Crystal record: Sr4Al3Ga3 (Amm2)

This crystal was derived from Sr2Ga3 (Cmcm) by replacing 50% of the Ga by Al in an ordered pattern.

Method
Structure relaxed by r2SCAN in a DFT program. Relaxed separately: the hybrid HSE06, PBEsol and the machine-learned potential PET-OMAD-S.

Computing times, on virtual CPUs of a shared AMD EPYC server
Method | k-points | One run
r2SCAN | 7×6×6 | 2.2 min on 1 CPU
PBEsol | 7×6×6 | 80 s on 1 CPU
r2SCAN+SOC | 7×6×6 | 2.6 min on 2 CPUs
HSE06 | 7×6×6 | 86 s on 8 CPUs
PET-OMAD-S | n/a | under 1 s on 1 CPU
One run is the wall time to compute the 10-atom cell from scratch, at fixed geometry with those k-points, plus any analysis of its bands, orbitals and charges, which differs between methods.

HSE06 tends to make a metal's bands too wide and its moments too large, so a GGA is often nearer to measurement. The density of states is a broadened average over interpolated bands, and can be 20% or more from the value at the Fermi level itself.

Structure
data_Sr4Al3Ga3
_symmetry_space_group_name_H-M 'Amm2'
_symmetry_Int_Tables_number 38
_cell_length_a 4.394
_cell_length_b 4.843
_cell_length_c 27.386
_cell_angle_alpha 90
_cell_angle_beta 90
_cell_angle_gamma 90
loop_
_atom_site_label
_atom_site_fract_x
_atom_site_fract_y
_atom_site_fract_z
Ga1 0 0 0.6153
Ga2 0.5 0 0.3855
Al1 0 0 0.523
Ga3 0.5 0 0.4764
Al2 0 0 0.3365
Al3 0.5 0 0.6633
Sr1 0 0 0.9311
Sr2 0.5 0 0.0689
Sr3 0 0 0.2008
Sr4 0.5 0 0.7992

Stability
At 0 K, PBEsol finds no imaginary vibration at the zone centre.

Properties
Property | r2SCAN | HSE06 | PBEsol | PET-OMAD-S
Formation energy (eV/atom) | −0.410 | −0.355 | −0.333 | −0.343
Volume per atom (Å³) | 29.14 | 29.38 | 28.19 | 27.96
Bulk modulus (GPa) | 38 | n/a | 38 | 34
Density of states within 0.4 eV of E_F (states/eV per atom) | 0.55 | 0.47 | 0.65 | n/a
Shear modulus (GPa) | 28 | n/a | 26 | 23
Debye temperature from elasticity (K) | 295 | n/a | 284 | 268

It has no band gap in r2SCAN, and the states at the Fermi level are mainly Al p and Ga p. It has none in HSE06 either.